Relaxed structures: MnNi2Ge2

Films of MnNi2Ge2 with (001) faces were cut to different thicknesses. Each has the bulk's composition, and bare surfaces. The in-plane lattice was held at the bulk's, and all atoms relaxed.

MnNi2Ge2 (Cmcm), spin-polarized, relaxed in PBE (GPAW):
{"group": "Cmcm", "cell": {"a": 4.098, "b": 6.975, "c": 9.925}, "sites": [["Ge", "8f", 0, 0.2583, 0.1005], ["Mn", "4c", 0, 0.0736, 0.75], ["Ni", "8f", 0, 0.4087, 0.624]]}

The (001) surface of MnNi2Ge2 (Cmcm), 5.0 Å film, spin-polarized, relaxed in PBE (GPAW):
5
Lattice="4.0451 0.0025 0 -1.9716 3.5321 0 0 0 15.9631" pbc="T T F"
Ge -0.423 2.624 6.492
Ni 1.595 1.44 6.769
Mn 3.599 0.264 7.982
Ni 1.595 1.44 9.194
Ge -0.423 2.624 9.472

The (001) surface of MnNi2Ge2 (Cmcm), 9.9 Å film, spin-polarized, relaxed in PBE (GPAW):
10
Lattice="4.0451 0.0025 0 -1.9716 3.5321 0 0 0 20.9235" pbc="T T F"
Ge -0.344 2.577 6.469
Ni 1.671 1.395 6.919
Mn 3.669 0.223 7.88
Ni 1.637 1.415 9.347
Ge -0.376 2.596 9.335
Ge 2.45 0.938 11.589
Ni 0.436 2.12 11.576
Mn -1.595 3.311 13.044
Ni 0.403 2.139 14.004
Ge 2.417 0.957 14.455

The (001) surface of MnNi2Ge2 (Cmcm), 14.9 Å film, spin-polarized, relaxed in PBE (GPAW):
15
Lattice="4.0451 0.0025 0 -1.9716 3.5321 0 0 0 25.884" pbc="T T F"
Ge -0.409 2.615 6.48
Ni 1.6 1.437 6.91
Mn 3.609 0.258 7.892
Ni 1.583 1.447 9.33
Ge -0.421 2.623 9.388
Ge 2.489 0.916 11.485
Ni 0.473 2.098 11.694
Mn -1.534 3.275 12.942
Ni 0.473 2.098 14.19
Ge 2.489 0.916 14.399
Ge -0.421 2.623 16.496
Ni 1.583 1.447 16.554
Mn 3.609 0.258 17.992
Ni 1.6 1.437 18.974
Ge -0.409 2.615 19.404
